Crystal record: CsNbTeO6 (P312)

CsNbTeO6 was derived from FrNbTeO6 (P312; itself a constructed crystal) by replacing Fr by Cs.

Our DFT code relaxed the cell in HSE06, with our DFT code's soft PAW datasets, plane waves to 480 eV, Gaussian smearing of 0.02 eV. A copy was also relaxed with r2SCAN (our DFT code) and the machine-learned potential PET-MAD-S 1.6.

Computing times, on virtual CPUs of a shared AMD EPYC server
Method | k-points | One run
HSE06 (our DFT code) | 5×5×4 | 87 s on 2 CPUs
r2SCAN (our DFT code) | 5×5×4 | 44 s on 1 CPU
TASK (VASP) | 5×5×4 | not given
r2SCAN+D3(BJ)-ATM (our DFT code) | 5×5×4 | 23 s on 1 CPU
DD-r2SCANH (VASP) | 3×3×2 | not given
PET-MAD-S 1.6 | n/a | under 1 s on 1 CPU
One run is the wall time to compute the 9-atom cell from scratch, at fixed geometry with those k-points, plus any analysis of its bands, orbitals and charges, which differs between methods. One run of DD-r2SCANH (VASP) leaves out the run for its permittivity.

Spin-orbit coupling is left out of the properties listed below, though the crystal holds Te.

The crystal is trigonal (P312). Its primitive cell in POSCAR format:
CsNbTeO6
1.0
4.5985 2.6549 0
-4.5985 2.6549 0
0 0 6.7543
O Nb Te Cs
6 1 1 1
Direct
0.4021 0.009 0.6613
0.991 0.3931 0.6613
0.6069 0.5979 0.6613
0.991 0.5979 0.3387
0.6069 0.009 0.3387
0.4021 0.3931 0.3387
0.3333 0.6667 0.5
0.6667 0.3333 0.5
0 0 0

Cs has 6 O at 3.11 Å; Nb has 6 O at 1.99 Å; Te has 6 O at 1.93 Å.

At 0 K, HSE06 finds no imaginary vibration at the zone centre.

Property | Method and value
Band gap (eV) | HSE06 gives 3.62, r2SCAN gives 2.49
Formation energy (eV/atom) | HSE06 gives −1.850, r2SCAN gives −1.984
Volume per atom (Å³) | HSE06 gives 18.32, r2SCAN gives 18.32, PET-MAD-S 1.6 gives 18.24
Bulk modulus (GPa) | PET-MAD-S 1.6 gives 57
Harmonic-mean electron mass (m_e) | r2SCAN gives 0.752
Harmonic-mean hole mass (m_e) | r2SCAN gives 1.94

In HSE06 the gap is direct. The hybrid DD-r2SCANH in the program VASP disagrees on the band gap, giving 5.21 eV.

A sample of this composition has been made, with a cell that fits Fd-3m (Simon, 2010).